Computed properties of SrMg2Hg2 (I4/mmm)

SrMg2Hg2 was modelled from SrMg2Zn2 (I4/mmm) by replacing Zn by Hg.

The geometry is from PBEsol (our DFT code, 420 eV cutoff) under symmetry constraints. Values from the hybrid HSE06 (our DFT code), the machine-learned potential PET-OMat-S and r2SCAN (our DFT code) follow a separate relaxation.

Computing times, on virtual CPUs of a shared Intel Xeon server
Method | k-points | One run
PBEsol (our DFT code) | 8×8×8 | 60 s on 1 CPU
r2SCAN (our DFT code) | 8×8×8 | 38 s on 1 CPU
MS-PBEl (VASP) | 8×8×8 | not given
HISS (our DFT code) | 7×7×7 | 41 s on 6 CPUs
HSE06 (our DFT code) | 7×7×7 | 42 s on 6 CPUs
PET-OMat-S | n/a | under 1 s on 1 CPU
One run is the wall time to compute the 5-atom cell from scratch, at fixed geometry with those k-points, plus any analysis of its bands, orbitals and charges, which differs between methods.

HSE06 tends to make a metal's bands too wide and its moments too large, so a GGA is often nearer to measurement. The density of states is a broadened average over interpolated bands, and can be 20% or more from the value at the Fermi level itself.

Tetragonal, I4/mmm (No. 139), with a = 4.494 Å, c = 12.769 Å
Mg 4d (0, 1/2, 1/4)
Hg 4e (0, 0, 0.3880)
Sr 2a (0, 0, 0)

Method | Formation energy (eV/atom) | Volume per atom (Å³) | Density of states at E_F (states/eV per atom) | Highest phonon at Γ (cm⁻¹)
PBEsol | −0.420 | 25.79 | 0.54 | 240
HSE06 | −0.390 | 26.95 | 0.49 | 231
PET-OMat-S | −0.381 | 27.13 | n/a | 223
r2SCAN | −0.404 | 26.33 | 0.52 | 239

It has no band gap in PBEsol. It has none in HISS or HSE06 either.

At 0 K, PBEsol finds almost no stiffness against one strain.